Crystal record: BaB2H2 (P-3m1)

This crystal was modelled from BaGa2H2 (P-3m1) by replacing Ga by B.

Method
We optimised the atoms and lattice with plane-wave PBEsol in our DFT code, keeping the symmetry. For comparison we relaxed it with the machine-learned potential MACE-MPA-0 and PBE (GPAW).

Computing times, on virtual CPUs of a shared Intel Xeon (Granite Rapids) server
Method | k-points | One run
PBEsol (our DFT code) | 9×9×7 | 3.1 s on 1 CPU
PBE (GPAW) | 9×9×7 | not given
LAK (VASP) | 9×9×7 | not given
MACE-MPA-0 | n/a | under 1 s on 1 CPU
One run is the wall time to compute the 5-atom cell from scratch, at fixed geometry with those k-points, plus any analysis of its bands, orbitals and charges, which differs between methods.

A machine-learned potential finds that this structure, once disturbed, distorts and gains at least 330 meV per atom. The density of states is a broadened average over interpolated bands, and can be 20% or more from the value at the Fermi level itself.

Structure
The crystal is trigonal (P-3m1). Its primitive cell in JSON:
{"lattice_angstrom": [[3.6898, 0.0, 0.0], [-1.8449, 3.1954, 0.0], [0.0, 0.0, 4.6225]], "species": ["H", "H", "B", "B", "Ba"], "fractional": [[0.3333, 0.6667, 0.2098], [0.6667, 0.3333, 0.7902], [0.3333, 0.6667, 0.4754], [0.6667, 0.3333, 0.5246], [0.0, 0.0, 0.0]]}

Stability
At 0 K, PBEsol finds it unstable against strain, though PBEsol in the program GPAW finds no imaginary vibration at the zone centre.

Properties
Property | PBEsol | MACE-MPA-0 | PBE
Formation energy (eV/atom) | 0.010 | 0.085 | 0.104
Volume per atom (Å³) | 10.90 | 11.64 | 11.47
Density of states at E_F (states/eV per atom) | 0.06 | n/a | 0.05
Highest phonon at Γ (cm⁻¹) | 2392 | 2446 | n/a

It has no band gap in PBEsol, and the states at the Fermi level are mainly B p and Ba d.